Relaxed structures: NaCoO2

In NaCoO2, every Na atom was replaced by Li or Ag. Each began in the structure of NaCoO2, and the atoms and the lattice relaxed within its symmetry.

AgCoO2 (R-3m), unstable to distortion according to a learned potential, relaxed in r2SCAN (VASP):
{"group": "R-3m", "cell": {"a": 2.841, "c": 17.794}, "sites": [["Ag", "3a", 0, 0, 0], ["Co", "3b", 0, 0, 0.5], ["O", "6c", 0, 0, 0.2222]]}

AgCoO2 (R-3m), unstable to distortion according to a learned potential, relaxed in PBE (GPAW):
{"group": "R-3m", "cell": {"a": 2.85, "c": 18.874}, "sites": [["Ag", "3a", 0, 0, 0], ["Co", "3b", 0, 0, 0.5], ["O", "6c", 0, 0, 0.2187]]}

AgCoO2 (R-3m), held on the lattice of NaCoO2, relaxed in r2SCAN (VASP):
{"group": "R-3m", "cell": {"a": 2.884, "c": 15.447}, "sites": [["Ag", "3a", 0, 0, 0], ["Co", "3b", 0, 0, 0.5], ["O", "6c", 0, 0, 0.2255]]}

AgCoO2 (R-3m), held on the lattice of NaCoO2, relaxed in PBE (GPAW):
{"group": "R-3m", "cell": {"a": 2.933, "c": 15.602}, "sites": [["Ag", "3a", 0, 0, 0], ["Co", "3b", 0, 0, 0.5], ["O", "6c", 0, 0, 0.2247]]}
